Monoclinic Bi5SbAs3Se3 from first principles

This crystal was built from Bi2AsSe (R-3m) by replacing 16.7% of the Bi by Sb in an ordered pattern.

Method
The DFT code relaxed the cell in PBEsol, with the DFT code's soft PAW datasets, plane waves to 420 eV, Gaussian smearing of 0.1 eV. A copy was also relaxed with the machine-learned potential MACE-MPA-0 and r2SCAN.

Computing times, on virtual CPUs of a shared AMD EPYC server
Method | k-points | One run
PBEsol | 7×7×6 | 2.6 min on 2 CPUs
r2SCAN | 7×7×6 | 1.9 min on 2 CPUs
MACE-MPA-0 | n/a | under 1 s on 1 CPU
One run is the wall time to compute the 12-atom cell from scratch, at fixed geometry with those k-points, plus any analysis of its bands, orbitals and charges, which differs between methods.

The density of states is a broadened average over interpolated bands, and can be 20% or more from the value at the Fermi level itself. The k-mesh alone changes the proportions of a cell here by 9.1%, so axial ratios and single lattice constants are uncertain by about that much. The k-mesh alone can make changes of about 3% in the density of states, so its trend here is hardly resolved.

Structure
{"space_group": "Cm (No. 8)", "abc_angstrom": [7.213, 11.935, 7.682], "angles": [90, 106.33, 90], "sites": [["As", "4b", 0.1746, 0.1634, 0.0066], ["As", "2a", 0.6556, 0, 0.0019], ["Se", "4b", 0.1623, 0.3349, 0.4942], ["Se", "2a", 0.1705, 0, 0.508], ["Sb", "2a", 0.4126, 0, 0.2339], ["Bi", "4b", 0.4133, 0.3361, 0.2396], ["Bi", "4b", 0.4196, 0.1713, 0.7578], ["Bi", "2a", 0.9215, 0, 0.7598]]}

Properties
Property | Method and value
Formation energy (eV/atom) | PBEsol gives −0.099, MACE-MPA-0 gives −0.128, r2SCAN gives −0.064
Volume per atom (Å³) | PBEsol gives 26.44, MACE-MPA-0 gives 28.73, r2SCAN gives 27.40
Bulk modulus (GPa) | MACE-MPA-0 gives 35
Density of states within 0.4 eV of E_F (states/eV per atom) | PBEsol gives 0.46, r2SCAN gives 0.47

It has no band gap in PBEsol.

Stability
At 0 K, PBEsol finds no imaginary vibration at the zone centre, though r2SCAN finds a vibration that is very soft or unstable.